Relaxed structures: SnVMoSe6

In SnVMoSe6, every V atom was replaced by Cr, Nb or W. Each began in the structure of SnVMoSe6, and the atoms and the lattice relaxed within its symmetry.

SnCrMoSe6 (P3m1), spin-polarized, unstable to distortion according to a learned potential, relaxed in rev-vdW-DF2 (VASP):
{"group": "P3m1", "cell": {"a": 3.59, "c": 17.697}, "sites": [["Cr", "1a", 0, 0, 0.6618], ["Mo", "1a", 0, 0, 0.3418], ["Se", "1b", "1/3", "2/3", 0.0926], ["Se", "1b", "1/3", "2/3", 0.4306], ["Se", "1b", "1/3", "2/3", 0.7402], ["Se", "1c", "2/3", "1/3", 0.2535], ["Se", "1c", "2/3", "1/3", 0.5818], ["Se", "1c", "2/3", "1/3", 0.9012], ["Sn", "1a", 0, 0, 0.9966]]}

SnNbMoSe6 (P3m1), held on the lattice of SnVMoSe6, relaxed in rev-vdW-DF2 (VASP):
{"group": "P3m1", "cell": {"a": 3.561, "c": 18.137}, "sites": [["Mo", "1a", 0, 0, 0.3356], ["Nb", "1a", 0, 0, 0.663], ["Se", "1b", "1/3", "2/3", 0.0952], ["Se", "1b", "1/3", "2/3", 0.4223], ["Se", "1b", "1/3", "2/3", 0.7528], ["Se", "1c", "2/3", "1/3", 0.2489], ["Se", "1c", "2/3", "1/3", 0.5731], ["Se", "1c", "2/3", "1/3", 0.9078], ["Sn", "1a", 0, 0, 0.0014]]}
